Relaxed structures: CdHg3ZnSe5

In CdHg3ZnSe5 at 2 GPa, every Se atom was replaced by S or Te. Each began in the structure of CdHg3ZnSe5, and the atoms and the lattice relaxed at 2 GPa within its symmetry.

CdHg3ZnSe5 (Imm2), at 2 GPa, relaxed in vdW-DF-cx+U (VASP):
{"group": "Imm2", "cell": {"a": 4.209, "b": 4.21, "c": 30.08}, "sites": [["Cd", "2b", 0, 0.5, 0.4976], ["Hg", "2b", 0, 0.5, 0.1017], ["Hg", "2b", 0, 0.5, 0.7069], ["Hg", "2b", 0, 0.5, 0.8936], ["Se", "2a", 0, 0, 0.0489], ["Se", "2a", 0, 0, 0.2598], ["Se", "2a", 0, 0, 0.4463], ["Se", "2a", 0, 0, 0.6543], ["Se", "2a", 0, 0, 0.8407], ["Zn", "2b", 0, 0.5, 0.3002]]}

CdHg3ZnSe5 (Imm2), at 2 GPa, relaxed in r2SCAN+rVV10 (our DFT code):
{"group": "Imm2", "cell": {"a": 4.201, "b": 4.201, "c": 30.093}, "sites": [["Cd", "2b", 0, 0.5, 0.4979], ["Hg", "2b", 0, 0.5, 0.1015], ["Hg", "2b", 0, 0.5, 0.7059], ["Hg", "2b", 0, 0.5, 0.8944], ["Se", "2a", 0, 0, 0.0491], ["Se", "2a", 0, 0, 0.2584], ["Se", "2a", 0, 0, 0.4468], ["Se", "2a", 0, 0, 0.6537], ["Se", "2a", 0, 0, 0.842], ["Zn", "2b", 0, 0.5, 0.3002]]}

CdHg3ZnSe5 (Imm2), at 2 GPa, relaxed in LDA (CP2K):
{"group": "Imm2", "cell": {"a": 4.169, "b": 4.17, "c": 29.721}, "sites": [["Cd", "2b", 0, 0.5, 0.498], ["Hg", "2b", 0, 0.5, 0.1014], ["Hg", "2b", 0, 0.5, 0.7058], ["Hg", "2b", 0, 0.5, 0.8945], ["Se", "2a", 0, 0, 0.0492], ["Se", "2a", 0, 0, 0.2583], ["Se", "2a", 0, 0, 0.4468], ["Se", "2a", 0, 0, 0.6536], ["Se", "2a", 0, 0, 0.8422], ["Zn", "2b", 0, 0.5, 0.3002]]}

CdHg3ZnS5 (Imm2), at 2 GPa, relaxed in r2SCAN (our DFT code):
{"group": "Imm2", "cell": {"a": 4.042, "b": 4.042, "c": 29.084}, "sites": [["Cd", "2a", 0, 0, 0.4977], ["Hg", "2a", 0, 0, 0.1015], ["Hg", "2a", 0, 0, 0.7065], ["Hg", "2a", 0, 0, 0.8939], ["S", "2b", 0, 0.5, 0.049], ["S", "2b", 0, 0.5, 0.2592], ["S", "2b", 0, 0.5, 0.4465], ["S", "2b", 0, 0.5, 0.654], ["S", "2b", 0, 0.5, 0.8413], ["Zn", "2a", 0, 0, 0.3003]]}

CdHg3ZnS5 (Imm2), at 2 GPa, relaxed in PBEsol (our DFT code):
{"group": "Imm2", "cell": {"a": 4.015, "b": 4.015, "c": 28.763}, "sites": [["Cd", "2a", 0, 0, 0.4978], ["Hg", "2a", 0, 0, 0.1015], ["Hg", "2a", 0, 0, 0.7064], ["Hg", "2a", 0, 0, 0.8941], ["S", "2b", 0, 0.5, 0.049], ["S", "2b", 0, 0.5, 0.259], ["S", "2b", 0, 0.5, 0.4466], ["S", "2b", 0, 0.5, 0.6539], ["S", "2b", 0, 0.5, 0.8415], ["Zn", "2a", 0, 0, 0.3003]]}

CdHg3ZnS5 (Imm2), at 2 GPa, relaxed in r2SCAN+rVV10 (our DFT code):
{"group": "Imm2", "cell": {"a": 4.02, "b": 4.021, "c": 28.985}, "sites": [["Cd", "2a", 0, 0, 0.4977], ["Hg", "2a", 0, 0, 0.1016], ["Hg", "2a", 0, 0, 0.7066], ["Hg", "2a", 0, 0, 0.8939], ["S", "2b", 0, 0.5, 0.049], ["S", "2b", 0, 0.5, 0.2592], ["S", "2b", 0, 0.5, 0.4465], ["S", "2b", 0, 0.5, 0.654], ["S", "2b", 0, 0.5, 0.8412], ["Zn", "2a", 0, 0, 0.3002]]}

CdHg3ZnS5 (Imm2), at 2 GPa, relaxed in LDA (CP2K):
{"group": "Imm2", "cell": {"a": 3.987, "b": 3.987, "c": 28.592}, "sites": [["Cd", "2a", 0, 0, 0.4978], ["Hg", "2a", 0, 0, 0.1017], ["Hg", "2a", 0, 0, 0.7065], ["Hg", "2a", 0, 0, 0.8938], ["S", "2b", 0, 0.5, 0.0494], ["S", "2b", 0, 0.5, 0.2591], ["S", "2b", 0, 0.5, 0.4462], ["S", "2b", 0, 0.5, 0.6541], ["S", "2b", 0, 0.5, 0.8412], ["Zn", "2a", 0, 0, 0.3002]]}

CdHg3ZnTe5 (Imm2), at 2 GPa, relaxed in r2SCAN (our DFT code):
{"group": "Imm2", "cell": {"a": 4.514, "b": 4.515, "c": 31.938}, "sites": [["Cd", "2a", 0, 0, 0.4984], ["Hg", "2a", 0, 0, 0.1015], ["Hg", "2a", 0, 0, 0.7048], ["Hg", "2a", 0, 0, 0.8952], ["Te", "2b", 0, 0.5, 0.0497], ["Te", "2b", 0, 0.5, 0.2568], ["Te", "2b", 0, 0.5, 0.4471], ["Te", "2b", 0, 0.5, 0.6531], ["Te", "2b", 0, 0.5, 0.8434], ["Zn", "2a", 0, 0, 0.3001]]}

CdHg3ZnTe5 (Imm2), at 2 GPa, relaxed in PBEsol (our DFT code):
{"group": "Imm2", "cell": {"a": 4.48, "b": 4.482, "c": 31.575}, "sites": [["Cd", "2a", 0, 0, 0.4984], ["Hg", "2a", 0, 0, 0.1014], ["Hg", "2a", 0, 0, 0.7047], ["Hg", "2a", 0, 0, 0.8954], ["Te", "2b", 0, 0.5, 0.0496], ["Te", "2b", 0, 0.5, 0.2567], ["Te", "2b", 0, 0.5, 0.4471], ["Te", "2b", 0, 0.5, 0.6531], ["Te", "2b", 0, 0.5, 0.8435], ["Zn", "2a", 0, 0, 0.3001]]}

CdHg3ZnTe5 (Imm2), at 2 GPa, relaxed in vdW-DF-cx+U (VASP):
{"group": "Imm2", "cell": {"a": 4.497, "b": 4.498, "c": 31.644}, "sites": [["Cd", "2a", 0, 0, 0.4981], ["Hg", "2a", 0, 0, 0.1016], ["Hg", "2a", 0, 0, 0.7054], ["Hg", "2a", 0, 0, 0.8947], ["Te", "2b", 0, 0.5, 0.0495], ["Te", "2b", 0, 0.5, 0.2577], ["Te", "2b", 0, 0.5, 0.4468], ["Te", "2b", 0, 0.5, 0.6535], ["Te", "2b", 0, 0.5, 0.8425], ["Zn", "2a", 0, 0, 0.3001]]}

CdHg3ZnTe5 (Imm2), at 2 GPa, relaxed in r2SCAN+rVV10 (our DFT code):
{"group": "Imm2", "cell": {"a": 4.489, "b": 4.49, "c": 31.739}, "sites": [["Cd", "2b", 0, 0.5, 0.4983], ["Hg", "2b", 0, 0.5, 0.1016], ["Hg", "2b", 0, 0.5, 0.7048], ["Hg", "2b", 0, 0.5, 0.8952], ["Te", "2a", 0, 0, 0.0497], ["Te", "2a", 0, 0, 0.2568], ["Te", "2a", 0, 0, 0.447], ["Te", "2a", 0, 0, 0.6532], ["Te", "2a", 0, 0, 0.8433], ["Zn", "2b", 0, 0.5, 0.3001]]}

CdHg3ZnTe5 (Imm2), at 2 GPa, relaxed in LDA (CP2K):
{"group": "Imm2", "cell": {"a": 4.459, "b": 4.459, "c": 31.432}, "sites": [["Cd", "2a", 0, 0, 0.4983], ["Hg", "2a", 0, 0, 0.1014], ["Hg", "2a", 0, 0, 0.7048], ["Hg", "2a", 0, 0, 0.8953], ["Te", "2b", 0, 0.5, 0.0496], ["Te", "2b", 0, 0.5, 0.2569], ["Te", "2b", 0, 0.5, 0.4471], ["Te", "2b", 0, 0.5, 0.6531], ["Te", "2b", 0, 0.5, 0.8433], ["Zn", "2a", 0, 0, 0.3001]]}
